Trigonal Al6As5Sb from first principles

The starting structure is that of AlAs (F-43m), with 1/6 of the As replaced by Sb in one ordered arrangement.

Method
Structure relaxed by PBE in the program Quantum ESPRESSO. Relaxed separately: the machine-learned potential MACE-MPA-0.

Computing times, on virtual CPUs of a shared server
Method | k-points | One run
PBE (Quantum ESPRESSO) | 8×8×2 | 2.1 min on 4 CPUs
r2SCAN (VASP) | 8×8×2 | not given
r2SCAN0 (VASP) | 4×4×1 | not given
MACE-MPA-0 | n/a | under 1 s on 1 CPU
One run is the wall time to compute the 12-atom cell from scratch, at fixed geometry with those k-points, plus any analysis of its bands, orbitals and charges, which differs between methods.

Structure
data_Al6As5Sb
_symmetry_space_group_name_H-M 'P3m1'
_symmetry_Int_Tables_number 156
_cell_length_a 4.111
_cell_length_b 4.111
_cell_length_c 20.164
_cell_angle_alpha 90
_cell_angle_beta 90
_cell_angle_gamma 120
loop_
_atom_site_label
_atom_site_fract_x
_atom_site_fract_y
_atom_site_fract_z
Al1 0 0 0.9981
Al2 0.3333 0.6667 0.1613
Al3 0.6667 0.3333 0.3239
Al4 0 0 0.5089
Al5 0.3333 0.6667 0.672
Al6 0.6667 0.3333 0.8351
As1 0.3333 0.6667 0.038
As2 0.6667 0.3333 0.2009
As3 0.3333 0.6667 0.5487
As4 0.6667 0.3333 0.7118
As5 0 0 0.8749
Sb1 0 0 0.3763

Stability
At 0 K, MACE-MPA-0 finds no imaginary vibration in a supercell of 48 atoms.

Properties
Property | Method and value
Formation energy (eV/atom) | PBE gives −0.417, MACE-MPA-0 gives −0.415
Bulk modulus (GPa) | MACE-MPA-0 gives 76